Computed properties of Mo3Al2GaSb3 (Fmm2)

This crystal was built from MoAlSb (I4mm) by replacing 33.3% of the Al by Ga in an ordered pattern.

Method
r2SCAN: meta-GGA DFT (our DFT code), gave the structure
HSE06: hybrid DFT (our DFT code), relaxed for itself
PBEsol: plane-wave DFT (our DFT code), relaxed for itself
MACE-MPA-0: machine-learned potential, relaxed for itself

Computing times, on virtual CPUs of a shared AMD EPYC server
Method | k-points | One run
r2SCAN (our DFT code) | 8×8×8 | 2.3 min on 1 CPU
PBEsol (our DFT code) | 8×8×8 | 83 s on 1 CPU
r2SCAN+SOC (our DFT code) | 8×8×8 | 2.4 min on 2 CPUs
HSE06 (our DFT code) | 8×8×8 | 70 s on 12 CPUs
MACE-MPA-0 | n/a | under 1 s on 1 CPU
One run is the wall time to compute the 9-atom cell from scratch, at fixed geometry with those k-points, plus any analysis of its bands, orbitals and charges, which differs between methods.

HSE06 tends to make a metal's bands too wide and its moments too large, so a GGA is often nearer to measurement. The density of states is a broadened average over interpolated bands, and can be 20% or more from the value at the Fermi level itself.

Structure
data_Mo3Al2GaSb3
_symmetry_space_group_name_H-M 'Fmm2'
_symmetry_Int_Tables_number 42
_cell_length_a 4.887
_cell_length_b 14.665
_cell_length_c 8.589
_cell_angle_alpha 90
_cell_angle_beta 90
_cell_angle_gamma 90
loop_
_atom_site_label
_atom_site_fract_x
_atom_site_fract_y
_atom_site_fract_z
Ga1 0 0 0.657
Al1 0 0.167 0.1577
Mo1 0 0 0.0006
Mo2 0 0.1667 0.4993
Sb1 0 0.333 0.3367
Sb2 0 0 0.3352

Properties
Property | r2SCAN | HSE06 | PBEsol | MACE-MPA-0
Formation energy (eV/atom) | −0.106 | −0.178 | −0.151 | −0.036
Volume per atom (Å³) | 17.10 | 16.85 | 16.87 | 17.26
Bulk modulus (GPa) | n/a | n/a | 156 | 156
Density of states within 0.4 eV of E_F (states/eV per atom) | 0.15 | 0.07 | 0.20 | n/a
Shear modulus (GPa) | n/a | n/a | 122 | 91
Debye temperature from elasticity (K) | n/a | n/a | 485 | 423

It has no band gap in r2SCAN, and the states at the Fermi level are mainly Mo d. It has none in HSE06 either. Local-orbital vdW-DF in the program SIESTA disagrees on the formation energy, giving 0.093 eV/atom.

Stability
At 0 K, r2SCAN finds no imaginary vibration at the zone centre.